Computed properties of Ce2TeS (P4/mmm)

The starting structure is that of Ce2TeSe (P4/mmm), with Se replaced by S.

Method
PBEsol: plane-wave DFT (VASP), gave the structure
PET-OMat-S: machine-learned potential, relaxed for itself
RPBE+D3: plane-wave DFT (GPAW), at the PBEsol geometry

Computing times, on virtual CPUs of a shared server
Method | k-points | One run
PBEsol (VASP) | 8×8×6 | not given
RPBE+D3 (GPAW) | 8×8×6 | 3.9 min on 2 CPUs
PET-OMat-S | n/a | under 1 s on 1 CPU
One run is the wall time to compute the 4-atom cell from scratch, at fixed geometry with those k-points, plus any analysis of its bands, orbitals and charges, which differs between methods.

The density of states is a broadened average over interpolated bands, and can be 20% or more from the value at the Fermi level itself. The orbitals' densities at the program's own Fermi level add up to more than the PBEsol density of states. Two such values in three are over 10% too low, and some by half. The formation energy's elemental references include the S8 molecule. The Fermi velocity is from interpolated bands, which at times puts it 10 to 20% too low. The spins were started parallel, and another order may lie lower.

Structure
The crystal is tetragonal (P4/mmm). Its primitive cell in extended XYZ format, in Å:
4
Lattice="0 0 4.2124 -4.2124 0 0 0 -5.9656 0" pbc="T T T"
S 0 -2.983 0
Te -2.106 0 2.106
Ce 0 0 0
Ce -2.106 -2.983 2.106

Properties
Formation energy (eV/atom): PBEsol gives −1.533, PET-OMat-S gives −1.569
Spin moment per atom (μB): PBEsol gives 0.32, RPBE+D3 gives 0.40
Volume per atom (Å³): PBEsol gives 26.46, PET-OMat-S gives 28.41
Bulk modulus (GPa): PET-OMat-S gives 46
Density of states at E_F (states/eV per atom): PBEsol gives 3.22, RPBE+D3 gives 3.33
Mean Fermi velocity (10⁵ m/s): PBEsol gives 1.0, RPBE+D3 gives 1.0

It has no band gap in PBEsol, and the states at the Fermi level are mainly Ce f. With 11×11×8 k-points in place of 8×8×6, PBEsol gives a spin moment per atom of 0.29 μB.

Stability
At 0 K, PET-OMat-S finds no imaginary vibration in a supercell of 32 atoms.